Relaxed structures: Ga5N4P

In Ga5N4P, every P atom was replaced by As or Sb. Each began in the structure of Ga5N4P, and the atoms and the lattice relaxed within its symmetry.

Ga5N4P (R3m), relaxed in PBEsol (VASP):
{"group": "R3m", "cell": {"a": 3.291, "c": 41.182}, "sites": [["Ga", "3a", 0, 0, 0.0043], ["Ga", "3a", 0, 0, 0.1903], ["Ga", "3a", 0, 0, 0.3997], ["Ga", "3a", 0, 0, 0.6087], ["Ga", "3a", 0, 0, 0.7952], ["N", "3a", 0, 0, 0.1434], ["N", "3a", 0, 0, 0.3522], ["N", "3a", 0, 0, 0.7479], ["N", "3a", 0, 0, 0.9566], ["P", "3a", 0, 0, 0.5515]]}

Ga5N4P (R3m), relaxed in SOGGA11 (VASP):
{"group": "R3m", "cell": {"a": 3.29, "c": 41.32}, "sites": [["Ga", "3a", 0, 0, 0.0047], ["Ga", "3a", 0, 0, 0.1899], ["Ga", "3a", 0, 0, 0.3995], ["Ga", "3a", 0, 0, 0.6096], ["Ga", "3a", 0, 0, 0.7946], ["N", "3a", 0, 0, 0.1429], ["N", "3a", 0, 0, 0.3522], ["N", "3a", 0, 0, 0.7474], ["N", "3a", 0, 0, 0.9572], ["P", "3a", 0, 0, 0.552]]}

Ga5N4As (R3m), relaxed in r2SCAN (VASP):
{"group": "R3m", "cell": {"a": 3.326, "c": 41.723}, "sites": [["As", "3a", 0, 0, 0.4482], ["Ga", "3a", 0, 0, 0.2057], ["Ga", "3a", 0, 0, 0.3895], ["Ga", "3a", 0, 0, 0.6003], ["Ga", "3a", 0, 0, 0.8115], ["Ga", "3a", 0, 0, 0.9948], ["N", "3a", 0, 0, 0.0421], ["N", "3a", 0, 0, 0.2525], ["N", "3a", 0, 0, 0.6473], ["N", "3a", 0, 0, 0.8579]]}

Ga5N4Sb (R3m), unstable to distortion according to a learned potential, relaxed in PBEsol (VASP):
{"group": "R3m", "cell": {"a": 3.165, "c": 48.974}, "sites": [["Ga", "3a", 0, 0, 0.0101], ["Ga", "3a", 0, 0, 0.1701], ["Ga", "3a", 0, 0, 0.3965], ["Ga", "3a", 0, 0, 0.6231], ["Ga", "3a", 0, 0, 0.783], ["N", "3a", 0, 0, 0.1294], ["N", "3a", 0, 0, 0.3567], ["N", "3a", 0, 0, 0.7432], ["N", "3a", 0, 0, 0.9703], ["Sb", "3a", 0, 0, 0.5677]]}

Ga5N4Sb (R3m), unstable to distortion according to a learned potential, relaxed in SOGGA11 (VASP):
{"group": "R3m", "cell": {"a": 3.167, "c": 48.768}, "sites": [["Ga", "3a", 0, 0, 0.0098], ["Ga", "3a", 0, 0, 0.1711], ["Ga", "3a", 0, 0, 0.3967], ["Ga", "3a", 0, 0, 0.6225], ["Ga", "3a", 0, 0, 0.7836], ["N", "3a", 0, 0, 0.1302], ["N", "3a", 0, 0, 0.3566], ["N", "3a", 0, 0, 0.7435], ["N", "3a", 0, 0, 0.9698], ["Sb", "3a", 0, 0, 0.5662]]}
